Crystal record: ZrMoO5 (I4mm)

The starting structure is that of Ta2O5 (I4/mmm), with Ta replaced by equal parts of Zr and Mo in one ordered arrangement.

Method
We optimised the atoms and lattice with plane-wave PBEsol in GPAW, keeping the symmetry. We then ran the hybrid HSE06@PBE (GPAW) and r2SCAN (VASP) on the result. For comparison we relaxed it with the machine-learned potential SevenNet-l3i5.

Computing times, on virtual CPUs of a shared server
Method | k-points | One run
PBEsol (GPAW) | 6×6×6 | 8.9 min on 2 CPUs
r2SCAN (VASP) | 6×6×6 | not given
HSE06@PBE (GPAW) | 3×3×3 | 4.6 min on 2 CPUs
SevenNet-l3i5 | n/a | under 1 s on 1 CPU
One run is the wall time to compute the 7-atom cell from scratch, at fixed geometry with those k-points, plus any analysis of its bands, orbitals and charges, which differs between methods.

A machine-learned potential finds that this structure, once disturbed, distorts and gains at least 67 meV per atom.

Structure
{"space_group": "I4mm (No. 107)", "abc_angstrom": [5.261, 5.261, 9.681], "angles": [90, 90, 90], "sites": [["O", "2a", 0, 0, 0.9891], ["O", "8c", 0.261, 0.261, 0.2528], ["Zr", "2a", 0, 0, 0.196], ["Mo", "2a", 0, 0, 0.8038]]}

Zr has 5 O at 2.00 to 2.02 Å; Mo has 5 O at 1.79 to 1.85 Å.

Properties
Band gap (eV): PBEsol gives 0.81, HSE06@PBE gives 2.66, r2SCAN gives 1.23
Formation energy (eV/atom): PBEsol gives −2.447
Volume per atom (Å³): PBEsol gives 19.14, SevenNet-l3i5 gives 20.24

In PBEsol the gap is direct; the valence edge is mainly O p; the conduction edge is mainly Mo d and Zr d.

Stability
At 0 K, SevenNet-l3i5 finds it unstable, with imaginary vibration at the zone centre (down to 162i cm⁻¹).